Relaxed structures: In2SeS

Sheets with different numbers of (0001) layers were taken from layered In2SeS, stacked as in the bulk. Each sheet stands free in vacuum, and its atoms and in-plane lattice relaxed.

A sheet of In2SeS (P-3m1), 1 layer, relaxed in PBE+D3(BJ) (GPAW):
4
Lattice="3.9359 0 0 -1.9679 3.4086 0 0 0 18.2531" pbc="T T F"
Se 1.968 1.136 6.487
In 0 2.272 7.828
In 0 2.272 10.616
S 1.968 1.136 11.771

A sheet of In2SeS (P-3m1), 2 layers, relaxed in PBE+D3(BJ) (GPAW):
8
Lattice="3.9418 0 0 -1.9709 3.4137 0 0 0 26.4221" pbc="T T F"
Se 1.971 1.138 6.49
In 0 2.276 7.827
In 0 2.276 10.615
S 1.971 1.138 11.756
S 0 2.276 14.666
In 1.971 1.138 15.807
In 1.971 1.138 18.595
Se 0 2.276 19.932

A sheet of In2SeS (P-3m1), 3 layers, relaxed in PBE+D3(BJ) (GPAW):
12
Lattice="3.9413 0 0 -1.9706 3.4132 0 0 0 34.7099" pbc="T T F"
Se 1.971 1.138 6.499
In 0 2.275 7.836
In 0 2.275 10.623
S 1.971 1.138 11.765
S 0 2.275 14.664
In 1.971 1.138 15.804
In 1.971 1.138 18.589
Se 0 2.275 19.923
Se 1.971 1.138 22.947
In 0 2.275 24.281
In 0 2.275 27.069
S 1.971 1.138 28.219
